Trigonal Ni3PtSeTe3 from first principles

This crystal was modelled from Cr3PtSeTe3 (P3m1; itself made from CrTe by substitution) by replacing Cr by Ni.

Method
The geometry is from PBEsol (VASP, 500 eV cutoff) under symmetry constraints. Values from the machine-learned potential SevenNet-0 follow a separate relaxation.

Computing times, on virtual CPUs of a shared server
Method | k-points | One run
PBEsol (VASP) | 10×10×3 | 1.6 min on 4 CPUs
revTPSS (VASP) | 10×10×3 | 7.1 min on 4 CPUs
SevenNet-0 | n/a | under 1 s on 1 CPU
One run is the wall time to compute the 8-atom cell from scratch, at fixed geometry with those k-points, plus any analysis of its bands, orbitals and charges, which differs between methods.

The density of states is a broadened average over interpolated bands, and can be 20% or more from the value at the Fermi level itself. The properties listed below are for a state with no moment on Ni.

Structure
The crystal is trigonal (P3m1). Its primitive cell in extended XYZ format, in Å:
8
Lattice="3.9777 0 0 -1.9888 3.4448 0 0 0 10.4499" pbc="T T T"
Ni 0 0 2.693
Ni 0 0 5.242
Ni 0 0 7.791
Se 0 2.297 9.005
Te 1.989 1.148 1.353
Te 0 2.297 3.962
Te 1.989 1.148 6.578
Pt 0 0 10.401

Stability
At 0 K, SevenNet-0 finds it unstable, with imaginary vibration at the zone centre (down to 33i cm⁻¹).

Properties
Property | Method and value
Formation energy (eV/atom) | PBEsol gives −0.216, SevenNet-0 gives −0.192
Volume per atom (Å³) | PBEsol gives 17.90, SevenNet-0 gives 18.71
Density of states at E_F (states/eV per atom) | PBEsol gives 0.54

It has no band gap in PBEsol. In Quantum ESPRESSO, PBEsol gives a formation energy of −0.165 eV/atom. With 14×14×4 k-points in place of 10×10×3, PBEsol gives a density of states at E_F of 0.61 states/eV per atom.